Crystal record: VMnIn (I4mm)

VMnIn was derived from CrMnAl (I4mm) by replacing Cr by V, then replacing Al by In.

How was it computed?
The geometry is from r2SCAN (our DFT code, 500 eV cutoff) under symmetry constraints. Values from the hybrid HSE06 (our DFT code) and PBEsol (our DFT code) follow a separate relaxation.

Computing times, on virtual CPUs of a shared AMD EPYC server
Method | k-points | One run
r2SCAN (our DFT code) | 12×12×12 | 62 s on 1 CPU
r2SCAN (VASP) | 12×12×12 | not given
PBEsol (our DFT code) | 12×12×12 | 35 s on 1 CPU
LAK (VASP) | 12×12×12 | not given
SCAN+rVV10 (VASP) | 12×12×12 | not given
HSE06 (our DFT code) | 10×10×10 | 59 s on 4 CPUs
RPA@r2SCAN (VASP) | n/a | not given
One run is the wall time to compute the 3-atom cell from scratch, at fixed geometry with those k-points, plus any analysis of its bands, orbitals and charges, which differs between methods. The RPA's time for a cell covers about twenty starts of its program, on the primitive cell and several k-meshes, which count as one run.

The properties listed below are for a state with no moment on Mn. The formation energy's elemental references include antiferromagnetic fcc Mn. HSE06 tends to make a metal's bands too wide and its moments too large, so a GGA is often nearer to measurement. The density of states is a broadened average over interpolated bands, and can be 20% or more from the value at the Fermi level itself.

Where are the atoms?
Tetragonal, I4mm (No. 107), with a = 3.041 Å, c = 9.487 Å
In 2a (0, 0, 0.315)
V 2a (0, 0, 0.012)
Mn 2a (0, 0, 0.628)

What does the calculation predict?
Property | r2SCAN | HSE06 | PBEsol
Formation energy (eV/atom) | 0.173 | 0.612 | 0.049
Volume per atom (Å³) | 14.62 | 14.50 | 14.35
Bulk modulus (GPa) | n/a | 170 | 168
Density of states at E_F (states/eV per atom) | 0.97 | 0.57 | 1.06
Shear modulus (GPa) | n/a | 102 | 79
Debye temperature from elasticity (K) | n/a | 471 | 417

It has no band gap in r2SCAN, and the states at the Fermi level are mainly V d and Mn d. It has none in HSE06 either. The machine-learned potential MACE-MPA-0 disagrees on the bulk modulus, giving 106 GPa.

What is known of its stability?
At 0 K, r2SCAN finds no imaginary vibration at the zone centre. In r2SCAN it is unstable against its elements. The RPA's numerical error is about 5 meV per atom in a crystal with a clear gap and 15 in one without, or at times three times that, so it doesn't resolve smaller differences. Its formation energies count from magnetic elements whose own energies can be 0.1 to 0.2 eV per atom off. In RPA@r2SCAN (VASP), at the r2SCAN geometry, this crystal's formation energy from the elements is 0.021 eV/atom.